Crystal record: In4ZrTe4 (P-1)

This crystal was modelled from Tl4ZrTe4 (C2/m) by replacing Tl by In.

The geometry is from PBEsol (VASP, 450 eV cutoff) under symmetry constraints. Values from the machine-learned potential PET-OMAD-S+D3(BJ), r2SCAN (VASP) and N12 (VASP) follow a separate relaxation.

Computing times, on virtual CPUs of a shared Intel Xeon server
Method | k-points | One run
PBEsol (VASP) | 6×4×3 | 6 min on 1 CPU
N12 (VASP) | 6×4×3 | 3.3 min on 2 CPUs
r2SCAN (VASP) | 6×4×3 | 2.8 min on 4 CPUs
HSE06 (VASP) | 4×2×2 | 3.3 min on 16 CPUs
PET-OMAD-S+D3(BJ) | n/a | under 1 s on 1 CPU
One run is the wall time to compute the 9-atom cell from scratch, at fixed geometry with those k-points, plus any analysis of its bands, orbitals and charges, which differs between methods.

The relaxed crystal lies within 0.1 Å of the higher symmetry C2/m. In a test of crystals so near a higher symmetry, about one in twenty had stopped over 1 meV per atom short of its minimum. Spin-orbit coupling is left out of the properties listed below, though the crystal holds Te. N12 is a nonseparable gradient functional of the Minnesota family, fitted to molecules and solids. N12 typically makes a semiconductor's gap 0.9 eV too narrow.

Triclinic, P-1 (No. 2), with a = 4.224 Å, b = 7.236 Å, c = 9.536 Å, α = 79.3°, β = 77.2°, γ = 73.0°
Zr 1a (0, 0, 0)
Te 2i (0.820, 0.051, 0.305), 2i (0.618, 0.709, 0.055)
In 2i (0.171, 0.395, 0.258), 2i (0.568, 0.268, 0.601)

Zr has 6 Te at 2.90 to 2.92 Å.

Property | Method and value
Band gap (eV) | PBEsol gives 0.00, r2SCAN gives 0.17, N12 gives 0.00
Formation energy (eV/atom) | PBEsol gives −0.375, PET-OMAD-S+D3(BJ) gives −0.348, r2SCAN gives −0.508, N12 gives −0.308
Volume per atom (Å³) | PBEsol gives 29.95, PET-OMAD-S+D3(BJ) gives 27.72, r2SCAN gives 32.74, N12 gives 30.19
Bulk modulus (GPa) | PET-OMAD-S+D3(BJ) gives 36
Highest TO phonon at Γ (cm⁻¹) | PBEsol gives 171, PET-OMAD-S+D3(BJ) gives 199, r2SCAN gives 165

It has no band gap in PBEsol. The hybrid B3PW91 in the program VASP has no result, as it ends with partly filled bands, in which exact exchange at long range can trap a run.

At 0 K, PBEsol finds no imaginary vibration at the zone centre.